Relaxed structures: SnSi7C8

In SnSi7C8, every Sn atom was replaced by Ge or Nb. Each began in the structure of SnSi7C8, and the atoms and the lattice relaxed within its symmetry.

GeSi7C8 (Cm), relaxed in r2SCAN (VASP):
{"group": "Cm", "cell": {"a": 20.969, "b": 3.096, "c": 5.361, "beta": 104.81}, "sites": [["C", "2a", 0.1249, 0, 0.4581], ["C", "2a", 0.1286, 0.5, 0.9623], ["C", "2a", 0.2499, 0.5, 0.7487], ["C", "2a", 0.2506, 0, 0.2518], ["C", "2a", 0.374, 0, 0.0405], ["C", "2a", 0.3754, 0.5, 0.542], ["C", "2a", 0.4972, 0.5, 0.0071], ["C", "2a", 0.4987, 0, 0.489], ["Ge", "2a", 0.031, 0.5, 0.8653], ["Si", "2a", 0.0307, 0, 0.3633], ["Si", "2a", 0.1566, 0.5, 0.6552], ["Si", "2a", 0.1575, 0, 0.1591], ["Si", "2a", 0.2807, 0, 0.9472], ["Si", "2a", 0.2817, 0.5, 0.4484], ["Si", "2a", 0.4048, 0.5, 0.9063], ["Si", "2a", 0.4056, 0, 0.4039]]}

GeSi7C8 (Cm), relaxed in PBEsol (VASP):
{"group": "Cm", "cell": {"a": 20.977, "b": 3.098, "c": 5.365, "beta": 104.81}, "sites": [["C", "2a", 0.1249, 0, 0.4581], ["C", "2a", 0.1284, 0.5, 0.9621], ["C", "2a", 0.2499, 0.5, 0.7487], ["C", "2a", 0.2506, 0, 0.2518], ["C", "2a", 0.374, 0, 0.0405], ["C", "2a", 0.3754, 0.5, 0.542], ["C", "2a", 0.4973, 0.5, 0.0067], ["C", "2a", 0.4988, 0, 0.4895], ["Ge", "2a", 0.031, 0.5, 0.8652], ["Si", "2a", 0.0308, 0, 0.3634], ["Si", "2a", 0.1565, 0.5, 0.6551], ["Si", "2a", 0.1575, 0, 0.1591], ["Si", "2a", 0.2807, 0, 0.9472], ["Si", "2a", 0.2817, 0.5, 0.4485], ["Si", "2a", 0.4048, 0.5, 0.9062], ["Si", "2a", 0.4056, 0, 0.4039]]}

NbSi7C8 (Cm), relaxed in PBEsol (VASP):
{"group": "Cm", "cell": {"a": 21.322, "b": 3.1, "c": 5.412, "beta": 104.64}, "sites": [["C", "2a", 0.1248, 0, 0.4556], ["C", "2a", 0.1348, 0.5, 0.9676], ["C", "2a", 0.25, 0.5, 0.7467], ["C", "2a", 0.2522, 0, 0.2566], ["C", "2a", 0.3714, 0, 0.0397], ["C", "2a", 0.3751, 0.5, 0.5429], ["C", "2a", 0.4927, 0.5, 0.0112], ["C", "2a", 0.4959, 0, 0.4763], ["Nb", "2a", 0.0341, 0.5, 0.8638], ["Si", "2a", 0.0308, 0, 0.3678], ["Si", "2a", 0.1578, 0.5, 0.6535], ["Si", "2a", 0.1603, 0, 0.1616], ["Si", "2a", 0.2796, 0, 0.9475], ["Si", "2a", 0.2826, 0.5, 0.4503], ["Si", "2a", 0.4019, 0.5, 0.9057], ["Si", "2a", 0.404, 0, 0.401]]}

GeSi7C8 (Cm), held on the lattice of SnSi7C8, relaxed in r2SCAN (VASP):
{"group": "Cm", "cell": {"a": 21.279, "b": 3.136, "c": 5.441, "beta": 104.78}, "sites": [["C", "2a", 0.1249, 0, 0.792], ["C", "2a", 0.1286, 0.5, 0.2952], ["C", "2a", 0.2499, 0.5, 0.7511], ["C", "2a", 0.2506, 0, 0.2495], ["C", "2a", 0.374, 0, 0.7073], ["C", "2a", 0.3754, 0.5, 0.2086], ["C", "2a", 0.4972, 0.5, 0.9873], ["C", "2a", 0.4987, 0, 0.5085], ["Ge", "2a", 0.0309, 0.5, 0.1967], ["Si", "2a", 0.0306, 0, 0.6983], ["Si", "2a", 0.1566, 0.5, 0.658], ["Si", "2a", 0.1576, 0, 0.1563], ["Si", "2a", 0.2808, 0, 0.6141], ["Si", "2a", 0.2817, 0.5, 0.1148], ["Si", "2a", 0.4049, 0.5, 0.9033], ["Si", "2a", 0.4056, 0, 0.4072]]}

GeSi7C8 (Cm), held on the lattice of SnSi7C8, relaxed in PBEsol (VASP):
{"group": "Cm", "cell": {"a": 21.279, "b": 3.137, "c": 5.44, "beta": 104.8}, "sites": [["C", "2a", 0.1249, 0, 0.7919], ["C", "2a", 0.1284, 0.5, 0.2949], ["C", "2a", 0.2499, 0.5, 0.751], ["C", "2a", 0.2506, 0, 0.2495], ["C", "2a", 0.374, 0, 0.7073], ["C", "2a", 0.3754, 0.5, 0.2086], ["C", "2a", 0.4973, 0.5, 0.988], ["C", "2a", 0.4987, 0, 0.5081], ["Ge", "2a", 0.0309, 0.5, 0.1968], ["Si", "2a", 0.0307, 0, 0.6983], ["Si", "2a", 0.1566, 0.5, 0.6579], ["Si", "2a", 0.1575, 0, 0.1561], ["Si", "2a", 0.2807, 0, 0.6141], ["Si", "2a", 0.2817, 0.5, 0.1148], ["Si", "2a", 0.4049, 0.5, 0.9034], ["Si", "2a", 0.4056, 0, 0.4072]]}
